Computed properties of VMn2Co (Fm-3m)

The starting structure is a calculated one from the Alexandria database (agm001100344).

VASP relaxed the cell in r2SCAN, with PBE PAW potentials (V_sv, Mn_pv, Co), a 500 eV cutoff, Gaussian smearing of 0.1 eV. A copy was also relaxed with the machine-learned potential MACE-MPA-0.

Computing times, on virtual CPUs of a shared Intel Xeon server
Method | k-points | One run
r2SCAN (VASP) | 12×12×12 | not given
r2SCAN (GPAW) | 12×12×12 | 3 min on 8 CPUs
MS-PBEl (VASP) | 12×12×12 | not given
MACE-MPA-0 | n/a | under 1 s on 1 CPU
PBEsol+DMFT (w2dynamics) | 10×10×10 | not given
One run is the wall time to compute the 4-atom cell from scratch, at fixed geometry with those k-points, plus any analysis of its bands, orbitals and charges, which differs between methods. DMFT's k-points and times are for primitive cells, which can have fewer atoms, and one run covers its bands and all the iterations of its loop.

r2SCAN tends to overstate a metal's moments. The formation energy's elemental references include antiferromagnetic fcc Mn. Bulk VMn2Co was computed with parallel spins. At its relaxed geometry under PBEsol, one antiparallel start ends about 85 meV per magnetic atom higher, and no other order was tried. That test may not hold for r2SCAN, which finds much larger moments.

data_VMn2Co
_symmetry_space_group_name_H-M 'Fm-3m'
_symmetry_Int_Tables_number 225
_cell_length_a 5.85
_cell_length_b 5.85
_cell_length_c 5.85
_cell_angle_alpha 90
_cell_angle_beta 90
_cell_angle_gamma 90
loop_
_atom_site_label
_atom_site_fract_x
_atom_site_fract_y
_atom_site_fract_z
V1 0 0 0
Mn1 0.25 0.25 0.25
Co1 0 0 0.5

Property | Method and value
Formation energy (eV/atom) | MACE-MPA-0 gives −0.103
Volume per atom (Å³) | MACE-MPA-0 gives 11.85
Bulk modulus (GPa) | MACE-MPA-0 gives 96

Dynamical mean-field theory (PBEsol+DMFT in w2dynamics; U = 7.3 eV and J = 0.88 eV on Co d; U = 6 eV and J = 0.76 eV on Mn d; U = 4.9 eV and J = 0.64 eV on V d) describes the paramagnet at 600 K. Such results depend on U and J. The paramagnet is a metal whose quasiparticles are damped, so its mass enhancement is rough. It has a mass enhancement of 3.6 and unscreened d moments of up to 2.0 μB.

At 0 K, PBEsol in the program VASP finds no imaginary vibration at the zone centre.